Tetragonal La2SbTe from first principles

La2SbTe was built from La2AsTe (P4/mmm) by replacing As by Sb.

We optimised the atoms and lattice with plane-wave r2SCAN in our DFT code, keeping the symmetry. For comparison we relaxed it with PBEsol (our DFT code).

Computing times, on virtual CPUs of a shared AMD EPYC server
Method | k-points | One run
r2SCAN (our DFT code) | 8×8×6 | 40 s on 1 CPU
PBEsol (our DFT code) | 8×8×6 | 29 s on 1 CPU
MS0 (VASP) | 8×8×6 | not given
HSE06 (our DFT code) | 7×7×5 | 47 s on 4 CPUs
HISS+SOC (our DFT code) | 7×7×5 | 1.7 min on 12 CPUs
One run is the wall time to compute the 4-atom cell from scratch, at fixed geometry with those k-points, plus any analysis of its bands, orbitals and charges, which differs between methods.

The plasma energy is the unscreened one, from the bands' slopes on the Fermi surface, which was sampled on a fine grid of its own, and not on the k-mesh. It is not the plasmon's energy, which is shifted by transitions between bands. Among metals that have been measured, Drude fits to optical data mostly come within 10% of such values for simple and noble metals. They are up to about 40% lower for transition metals and their compounds, and lower still for strongly correlated ones. The mean over directions is a root mean square. The resistivity is only the part that phonons cause in a perfect, ordered crystal, by the Boltzmann equation with harmonic phonons and no thermal expansion. In tests, half of 74 compounds measured 1.1 to 2 times r2SCAN's value, or 1.2 to 2.1 times PBEsol's, in part from their defects. A quarter measured more, carbides often several times as much, and a few about a third less than was computed. The mean over directions is the inverse of the mean conductivity, and is near a polycrystal's value.

data_La2SbTe
_symmetry_space_group_name_H-M 'P4/mmm'
_symmetry_Int_Tables_number 123
_cell_length_a 4.616
_cell_length_b 4.616
_cell_length_c 6.513
_cell_angle_alpha 90
_cell_angle_beta 90
_cell_angle_gamma 90
loop_
_atom_site_label
_atom_site_fract_x
_atom_site_fract_y
_atom_site_fract_z
Sb1 0 0 0.5
Te1 0.5 0.5 0
La1 0 0 0
La2 0.5 0.5 0.5

Property | r2SCAN | PBEsol
Formation energy (eV/atom) | −1.727 | −1.467
Volume per atom (Å³) | 34.70 | 33.07
Resistivity from phonons at 300 K (mean over directions), in μΩ cm | 24.0 | 22.3
Drude plasma energy (mean over directions), in eV | 3.74 | 3.74

It has no band gap in r2SCAN. It has none in HSE06 or HISS+SOC either. SCAN in the program GPAW has no result, as it didn't converge within the allowed steps.

At 0 K, r2SCAN finds no imaginary vibration in a supercell of 72 atoms.